Relaxed structures: CaCdZn6S8

In CaCdZn6S8, every Zn atom was replaced by Be, Sn or Hg. Each began in the structure of CaCdZn6S8, and the atoms and the lattice relaxed within its symmetry.

CaCdZn6S8 (P-42m), relaxed in r2SCAN (VASP):
{"group": "P-42m", "cell": {"a": 5.56, "c": 11.131}, "sites": [["Ca", "1a", 0, 0, 0], ["Cd", "1c", 0, 0, 0.5], ["S", "4n", 0.2616, 0.2616, 0.3712], ["S", "4n", 0.2722, 0.2722, 0.8616], ["Zn", "1b", 0.5, 0.5, 0.5], ["Zn", "1d", 0.5, 0.5, 0], ["Zn", "4m", 0, 0.5, 0.2545]]}

CaCdZn6S8 (P-42m), relaxed in LDA (CP2K):
{"group": "P-42m", "cell": {"a": 5.476, "c": 10.966}, "sites": [["Ca", "1a", 0, 0, 0], ["Cd", "1c", 0, 0, 0.5], ["S", "4n", 0.2621, 0.2621, 0.3709], ["S", "4n", 0.2725, 0.2725, 0.8614], ["Zn", "1b", 0.5, 0.5, 0.5], ["Zn", "1d", 0.5, 0.5, 0], ["Zn", "4m", 0, 0.5, 0.2544]]}

CaCdBe6S8 (P-42m), relaxed in PBE (VASP):
{"group": "P-42m", "cell": {"a": 5.205, "c": 10.425}, "sites": [["Be", "1b", 0.5, 0.5, 0.5], ["Be", "1d", 0.5, 0.5, 0], ["Be", "4m", 0, 0.5, 0.2542], ["Ca", "1a", 0, 0, 0], ["Cd", "1c", 0, 0, 0.5], ["S", "4n", 0.2735, 0.2735, 0.3653], ["S", "4n", 0.2816, 0.2816, 0.8567]]}

CaCdSn6S8 (P-42m), unstable to distortion according to a learned potential, relaxed in PBE (VASP):
{"group": "P-42m", "cell": {"a": 6.426, "c": 12.842}, "sites": [["Ca", "1a", 0, 0, 0], ["Cd", "1c", 0, 0, 0.5], ["S", "4n", 0.2357, 0.2357, 0.3841], ["S", "4n", 0.2465, 0.2465, 0.8748], ["Sn", "1b", 0.5, 0.5, 0.5], ["Sn", "1d", 0.5, 0.5, 0], ["Sn", "4m", 0, 0.5, 0.2549]]}

CaCdHg6S8 (P-42m), relaxed in LDA (CP2K):
{"group": "P-42m", "cell": {"a": 5.864, "c": 11.757}, "sites": [["Ca", "1a", 0, 0, 0], ["Cd", "1c", 0, 0, 0.5], ["Hg", "1b", 0.5, 0.5, 0.5], ["Hg", "1d", 0.5, 0.5, 0], ["Hg", "4m", 0, 0.5, 0.2551], ["S", "4n", 0.2487, 0.2487, 0.3781], ["S", "4n", 0.2605, 0.2605, 0.8672]]}

CaCdSn6S8 (P-42m), held on the lattice of CaCdZn6S8, relaxed in r2SCAN (VASP):
{"group": "P-42m", "cell": {"a": 5.56, "c": 11.132}, "sites": [["Ca", "1a", 0, 0, 0], ["Cd", "1c", 0, 0, 0.5], ["S", "4n", 0.2428, 0.2428, 0.3792], ["S", "4n", 0.2542, 0.2542, 0.8717], ["Sn", "1b", 0.5, 0.5, 0.5], ["Sn", "1d", 0.5, 0.5, 0], ["Sn", "4m", 0, 0.5, 0.2514]]}

CaCdSn6S8 (P-42m), held on the lattice of CaCdZn6S8, relaxed in PBE (VASP):
{"group": "P-42m", "cell": {"a": 5.611, "c": 11.237}, "sites": [["Ca", "1a", 0, 0, 0], ["Cd", "1c", 0, 0, 0.5], ["S", "4n", 0.2419, 0.2419, 0.3799], ["S", "4n", 0.2516, 0.2516, 0.8736], ["Sn", "1b", 0.5, 0.5, 0.5], ["Sn", "1d", 0.5, 0.5, 0], ["Sn", "4m", 0, 0.5, 0.2511]]}
